Tetragonal SrFePbBi from first principles

SrFePbBi was built from SrMnPbBi (I4/mmm; itself made from SrMnBi2 by substitution) by replacing Mn by Fe.

We optimised the atoms and lattice with plane-wave PBEsol in VASP, keeping the symmetry. We then ran SCAN (VASP) on the result. For comparison we relaxed it with the machine-learned potential MACE-MPA-0.

Computing times, on virtual CPUs of a shared server
Method | k-points | One run
PBEsol (VASP) | 8×8×8 | 2.5 min on 16 CPUs
SCAN (VASP) | 8×8×8 | 38 min on 12 CPUs
MACE-MPA-0 | n/a | under 1 s on 1 CPU
One run is the wall time to compute the 8-atom cell from scratch, at fixed geometry with those k-points, plus any analysis of its bands, orbitals and charges, which differs between methods.

A machine-learned potential finds that this structure, once disturbed, distorts and gains at least 69 meV per atom. The density of states is a broadened average over interpolated bands, and can be 20% or more from the value at the Fermi level itself. Bulk SrFePbBi was computed with parallel spins. At its relaxed geometry under PBEsol, one antiparallel start ends about 35 meV per magnetic atom lower, so the moment, gap and stability given are not the ground state's.

Property | Method and value
Formation energy (eV/atom) | PBEsol gives −0.087, MACE-MPA-0 gives −0.045
Spin moment per atom (μB) | PBEsol gives 0.63, SCAN gives 0.78
Volume per atom (Å³) | PBEsol gives 27.12, MACE-MPA-0 gives 28.33
Density of states at E_F (states/eV per atom) | PBEsol gives 1.10, SCAN gives 0.84

It has no band gap in PBEsol, and the states at the Fermi level are mainly Fe d.

At 0 K, MACE-MPA-0 finds it unstable, with imaginary vibration at the zone centre (down to 48i cm⁻¹).

data_SrFePbBi
_symmetry_space_group_name_H-M 'I4/mmm'
_symmetry_Int_Tables_number 139
_cell_length_a 4.432
_cell_length_b 4.432
_cell_length_c 22.094
_cell_angle_alpha 90
_cell_angle_beta 90
_cell_angle_gamma 90
loop_
_atom_site_label
_atom_site_fract_x
_atom_site_fract_y
_atom_site_fract_z
Fe1 0 0.5 0.25
Sr1 0 0 0.1278
Pb1 0 0.5 0
Bi1 0 0 0.3194